Computed properties of SnCd3S4 (P4/mmm)

This crystal was derived from SnGe3Se4 (Pm; itself made from GeSe by substitution) by replacing Se by S, then replacing Ge by Cd.

Method
We optimised the atoms and lattice with plane-wave rev-vdW-DF2 in VASP, keeping the symmetry.

Computing times, on virtual CPUs of a shared server
Method | k-points | One run
rev-vdW-DF2 (VASP) | 8×10×3 | 2.7 min on 2 CPUs
One run is the wall time to compute the 8-atom cell from scratch, at fixed geometry with those k-points, plus any analysis of its bands, orbitals and charges, which differs between methods.

An atom moved by 1.0 Å as the cell relaxed, so its bonds may not be those that it was built with. The density of states is a broadened average over interpolated bands, and can be 20% or more from the value at the Fermi level itself. The orbitals' densities at the program's own Fermi level add up to more than the rev-vdW-DF2 density of states. Two such values in three are over 10% too low, and some by half. The formation energy's elemental references include the S8 molecule.

Properties
Method | Formation energy (eV/atom) | Volume per atom (Å³) | Density of states at E_F (states/eV per atom)
rev-vdW-DF2 | −0.602 | 21.38 | 0.12

It has no band gap in rev-vdW-DF2, and the states at the Fermi level are mainly S p, Cd s and Sn s.

Structure
data_SnCd3S4
_symmetry_space_group_name_H-M 'P4/mmm'
_symmetry_Int_Tables_number 123
_cell_length_a 3.935
_cell_length_b 3.935
_cell_length_c 11.041
_cell_angle_alpha 90
_cell_angle_beta 90
_cell_angle_gamma 90
loop_
_atom_site_label
_atom_site_fract_x
_atom_site_fract_y
_atom_site_fract_z
Cd1 0.5 0.5 0.2557
Cd2 0 0 0.5
S1 0.5 0.5 0
S2 0 0 0.2565
S3 0.5 0.5 0.5
Sn1 0 0 0